Relaxed structures: MgCd2ZnTe4

In MgCd2ZnTe4 at 3 GPa, every Cd atom was replaced by Sn, Hg or Pb. Each began in the structure of MgCd2ZnTe4, and the atoms and the lattice relaxed at 3 GPa within its symmetry.

MgCd2ZnTe4 (Pm), at 3 GPa, relaxed in PBEsol (VASP):
{"group": "Pm", "cell": {"a": 7.629, "b": 4.41, "c": 7.678, "beta": 109.6}, "sites": [["Cd", "1a", 0.0033, 0, 0.0014], ["Cd", "1b", 0.0041, 0.5, 0.5003], ["Mg", "1b", 0.4902, 0.5, 0.9945], ["Te", "1a", 0.3848, 0, 0.1416], ["Te", "1a", 0.8624, 0, 0.6216], ["Te", "1b", 0.388, 0.5, 0.6166], ["Te", "1b", 0.8661, 0.5, 0.1223], ["Zn", "1a", 0.5012, 0, 0.5016]]}

MgSn2ZnTe4 (Pm), at 3 GPa, relaxed in PBEsol (VASP):
{"group": "Pm", "cell": {"a": 7.305, "b": 4.333, "c": 7.52, "beta": 90.4}, "sites": [["Mg", "1b", 0.4907, 0.5, 0.0661], ["Sn", "1a", 0.0682, 0, 0.8882], ["Sn", "1b", 0.0549, 0.5, 0.4019], ["Te", "1a", 0.3453, 0, 0.2388], ["Te", "1a", 0.8364, 0, 0.5637], ["Te", "1b", 0.3616, 0.5, 0.7211], ["Te", "1b", 0.8609, 0.5, 0.0581], ["Zn", "1a", 0.4819, 0, 0.5621]]}

MgHg2ZnTe4 (Pm), at 3 GPa, relaxed in PBEsol (VASP):
{"group": "Pm", "cell": {"a": 7.601, "b": 4.43, "c": 7.717, "beta": 109.74}, "sites": [["Hg", "1a", 0.0031, 0, 0.0029], ["Hg", "1b", 0.0042, 0.5, 0.4991], ["Mg", "1b", 0.4839, 0.5, 0.9915], ["Te", "1a", 0.3879, 0, 0.1438], ["Te", "1a", 0.8647, 0, 0.6232], ["Te", "1b", 0.3909, 0.5, 0.6161], ["Te", "1b", 0.8629, 0.5, 0.1214], ["Zn", "1a", 0.5023, 0, 0.502]]}

MgPb2ZnTe4 (Pm), at 3 GPa, relaxed in PBEsol (VASP):
{"group": "Pm", "cell": {"a": 7.319, "b": 4.246, "c": 7.41, "beta": 109.08}, "sites": [["Mg", "1b", 0.0621, 0.5, 0.5615], ["Pb", "1a", 0.063, 0, 0.0634], ["Pb", "1b", 0.5621, 0.5, 0.0618], ["Te", "1a", 0.3069, 0, 0.7797], ["Te", "1a", 0.8167, 0, 0.3444], ["Te", "1b", 0.3294, 0.5, 0.3488], ["Te", "1b", 0.7967, 0.5, 0.7764], ["Zn", "1a", 0.5631, 0, 0.5641]]}
